Relaxed structures: FeCo2Ge

In FeCo2Ge, one Fe atom in 8 was replaced by Cr, Cu or Zn. All runs used one cell of 32 atoms, in which the atoms and the lattice relaxed.

Cr substituting for Fe in FeCo2Ge (Fm-3m), 1 in 8, spin-polarized, relaxed in r2SCAN:
{"group": "Fm-3m", "cell": {"a": 11.399}, "sites": [["Co", "32f", 0.1245, 0.1245, 0.3755], ["Co", "32f", 0.1272, 0.1272, 0.1272], ["Cr", "4a", 0, 0, 0], ["Fe", "4b", 0, 0, 0.5], ["Fe", "24d", 0, 0.25, 0.25], ["Ge", "8c", 0.25, 0.25, 0.25], ["Ge", "24e", 0, 0, 0.2465]]}

Cr substituting for Fe in FeCo2Ge (Fm-3m), 1 in 8, spin-polarized, relaxed in PBEsol:
{"group": "Fm-3m", "cell": {"a": 11.312}, "sites": [["Co", "32f", 0.1243, 0.1243, 0.3757], ["Co", "32f", 0.127, 0.127, 0.127], ["Cr", "4a", 0, 0, 0], ["Fe", "4b", 0, 0, 0.5], ["Fe", "24d", 0, 0.25, 0.25], ["Ge", "8c", 0.25, 0.25, 0.25], ["Ge", "24e", 0, 0, 0.2469]]}

Cu substituting for Fe in FeCo2Ge (Fm-3m), 1 in 8, spin-polarized, relaxed in r2SCAN:
{"group": "Fm-3m", "cell": {"a": 11.366}, "sites": [["Co", "32f", 0.1244, 0.1244, 0.3756], ["Co", "32f", 0.1279, 0.1279, 0.1279], ["Cu", "4a", 0, 0, 0], ["Fe", "4b", 0, 0, 0.5], ["Fe", "24d", 0, 0.25, 0.25], ["Ge", "8c", 0.25, 0.25, 0.25], ["Ge", "24e", 0, 0, 0.2457]]}

Cu substituting for Fe in FeCo2Ge (Fm-3m), 1 in 8, spin-polarized, relaxed in PBEsol:
{"group": "Fm-3m", "cell": {"a": 11.295}, "sites": [["Co", "32f", 0.1243, 0.1243, 0.3757], ["Co", "32f", 0.1275, 0.1275, 0.1275], ["Cu", "4a", 0, 0, 0], ["Fe", "4b", 0, 0, 0.5], ["Fe", "24d", 0, 0.25, 0.25], ["Ge", "8c", 0.25, 0.25, 0.25], ["Ge", "24e", 0, 0, 0.2468]]}

Zn substituting for Fe in FeCo2Ge (Fm-3m), 1 in 8, spin-polarized, relaxed in r2SCAN:
{"group": "Fm-3m", "cell": {"a": 11.389}, "sites": [["Co", "32f", 0.1246, 0.1246, 0.3754], ["Co", "32f", 0.1273, 0.1273, 0.1273], ["Fe", "4b", 0, 0, 0.5], ["Fe", "24d", 0, 0.25, 0.25], ["Ge", "8c", 0.25, 0.25, 0.25], ["Ge", "24e", 0, 0, 0.2481], ["Zn", "4a", 0, 0, 0]]}

Zn substituting for Fe in FeCo2Ge (Fm-3m), 1 in 8, spin-polarized, relaxed in PBEsol:
{"group": "Fm-3m", "cell": {"a": 11.311}, "sites": [["Co", "32f", 0.1247, 0.1247, 0.3753], ["Co", "32f", 0.1268, 0.1268, 0.1268], ["Fe", "4b", 0, 0, 0.5], ["Fe", "24d", 0, 0.25, 0.25], ["Ge", "8c", 0.25, 0.25, 0.25], ["Ge", "24e", 0, 0, 0.2494], ["Zn", "4a", 0, 0, 0]]}
